Relaxed structures: W3MoSe8

A uniaxial stress strained W3MoSe8 along [001]. Positive strain is tensile. Indices refer to the conventional cell of the ordered crystal (Imm2). On the hexagonal axes of the simpler crystal in which Mo and W aren't told apart, [001] is of the type <10-10>. The atoms and the rest of the lattice relaxed, so that the only stress is the imposed one.

W3MoSe8 (Imm2), -3% uniaxial strain along [001], relaxed in rVV10:
{"group": "Imm2", "cell": {"a": 3.377, "b": 26.482, "c": 5.634}, "sites": [["Mo", "2a", 0, 0, 0.3334], ["Se", "4d", 0, 0.0643, 0.67], ["Se", "4d", 0, 0.1854, 0.3298], ["Se", "4d", 0, 0.3146, 0.3298], ["Se", "4d", 0, 0.4356, 0.6703], ["W", "2b", 0, 0.5, 0.3351], ["W", "4d", 0, 0.25, 0.6658]]}

W3MoSe8 (Imm2), -1.5% uniaxial strain along [001], relaxed in rVV10:
{"group": "Imm2", "cell": {"a": 3.364, "b": 26.409, "c": 5.721}, "sites": [["Mo", "2a", 0, 0, 0.3327], ["Se", "4d", 0, 0.0643, 0.6682], ["Se", "4d", 0, 0.1855, 0.3317], ["Se", "4d", 0, 0.3145, 0.3317], ["Se", "4d", 0, 0.4356, 0.6683], ["W", "2b", 0, 0.5, 0.3348], ["W", "4d", 0, 0.25, 0.6663]]}

W3MoSe8 (Imm2), +1.5% uniaxial strain along [001], relaxed in rVV10:
{"group": "Imm2", "cell": {"a": 3.343, "b": 26.252, "c": 5.895}, "sites": [["Mo", "2a", 0, 0, 0.3313], ["Se", "4d", 0, 0.0641, 0.6649], ["Se", "4d", 0, 0.1857, 0.3352], ["Se", "4d", 0, 0.3143, 0.3352], ["Se", "4d", 0, 0.4358, 0.6646], ["W", "2b", 0, 0.5, 0.3339], ["W", "4d", 0, 0.25, 0.6674]]}

W3MoSe8 (Imm2), +3% uniaxial strain along [001], relaxed in rVV10:
{"group": "Imm2", "cell": {"a": 3.334, "b": 26.171, "c": 5.983}, "sites": [["Mo", "2a", 0, 0, 0.3304], ["Se", "4d", 0, 0.064, 0.6633], ["Se", "4d", 0, 0.1858, 0.3369], ["Se", "4d", 0, 0.3142, 0.337], ["Se", "4d", 0, 0.4358, 0.6627], ["W", "2b", 0, 0.5, 0.3334], ["W", "4d", 0, 0.25, 0.6682]]}

W3MoSe8 (Imm2), +3% uniaxial strain along [001], other dimensions held, relaxed in rVV10:
{"group": "Imm2", "cell": {"a": 3.353, "b": 26.272, "c": 5.983}, "sites": [["Mo", "2a", 0, 0, 0.331], ["Se", "4d", 0, 0.0637, 0.6643], ["Se", "4d", 0, 0.1861, 0.336], ["Se", "4d", 0, 0.3139, 0.336], ["Se", "4d", 0, 0.4362, 0.6637], ["W", "2b", 0, 0.5, 0.3339], ["W", "4d", 0, 0.25, 0.6676]]}
